Cubic Fe5Ag5C2 from first principles

The starting structure is that of Pd5Cu5B2 (F-43m), with Pd replaced by Fe, Cu replaced by Ag, and B replaced by C.

Method
VASP relaxed the atoms and the lattice in PBE, with PBE PAW potentials (C, Fe_pv, Ag), a 520 eV cutoff, Gaussian smearing of 0.1 eV and 4×4×4 k-points along the computed cell's own vectors. The spins are collinear and spin–orbit coupling is left out, so no moment has an orbital part. An atom's moment is the part within a sphere round it, so the atoms' moments needn't add up to the cell's. In a test, such moments on V to Ni lay typically 0.2 to 0.4 μB from measured ordered moments. In a test, a search of spin orders like the one below ended with antiparallel spins for three in four known antiferromagnets, and with parallel ones for seven in eight ferromagnets.

Computing times, on virtual CPUs of a shared Intel Xeon server
Method | k-points | Work | Runs | Total CPU time
PBE (VASP) | 4×4×4 | 1 cell of 24 atoms, relaxed | 8 | 4.7 h
A total includes any relaxation, mostly from another method's geometry, and further runs for band edges, spin states, other properties or references, whose cells and meshes can differ.

A machine-learned potential finds that the relaxed structure, once disturbed, distorts and gains about 138 meV per atom or more. The PBE formation energy is against the pure elements, each relaxed by the same method, and has no fitted corrections. In a test on known compounds, such values lay typically 0.05 eV per atom from measured enthalpies, and over 0.18 in one case of ten.

Results
Net spin moment of the 24-atom cell: PBE gives 13.22 μB
Formation energy: PBE gives 0.497 eV/atom
Volume: PBE gives 13.26 Å³ per atom

In PBE the state given has antiparallel spins that don't cancel, and no gap or one of under 0.1 eV. Its spins started with sizes of 3 μB on Fe. The crystal was first relaxed from a start with parallel spins, and two other patterns of signs were then tried at that geometry. The lower lay 7 meV per atom of Fe below the first state, so it was relaxed in its turn and is the one given. The first had parallel spins, with a net moment of 19.66 μB for this cell. So small a difference leaves the true order open. The relaxation kept the symmetry of the atoms and their starting spins. Any distortions of under 0.02 Å were then averaged out.

As the formation energy is positive, the crystal is unstable against its elements in this method.

Structure
The crystal is cubic (F-43m). Its 24-atom cell in POSCAR format:
Fe5Ag5C2
1.0
0 5.4187 5.4187
5.4187 0 5.4187
5.4187 5.4187 0
C Fe Ag
4 10 10
Direct
0.8004 0.3999 0.3999
0.3999 0.3999 0.3999
0.3999 0.8004 0.3999
0.3999 0.3999 0.8004
0.0852 0.4148 0.4148
0.4148 0.0852 0.4148
0.4148 0.0852 0.0852
0.0852 0.4148 0.0852
0.4148 0.4148 0.0852
0.0852 0.0852 0.4148
0.2618 0.5794 0.5794
0.5794 0.5794 0.5794
0.5794 0.2618 0.5794
0.5794 0.5794 0.2618
0.1909 0.8091 0.8091
0.8091 0.1909 0.8091
0.8091 0.1909 0.1909
0.1909 0.8091 0.1909
0.8091 0.8091 0.1909
0.1909 0.1909 0.8091
0.4982 0.8339 0.8339
0.8339 0.8339 0.8339
0.8339 0.4982 0.8339
0.8339 0.8339 0.4982

Spin moments in μB, in the same order of atoms:
PBE: −0.01 −0.01 −0.01 −0.01 2.63 2.63 2.63 2.63 2.63 2.63 −0.60 −0.60 −0.60 −0.60 0.00 0.00 0.00 0.00 0.00 0.00 −0.01 −0.01 −0.01 −0.01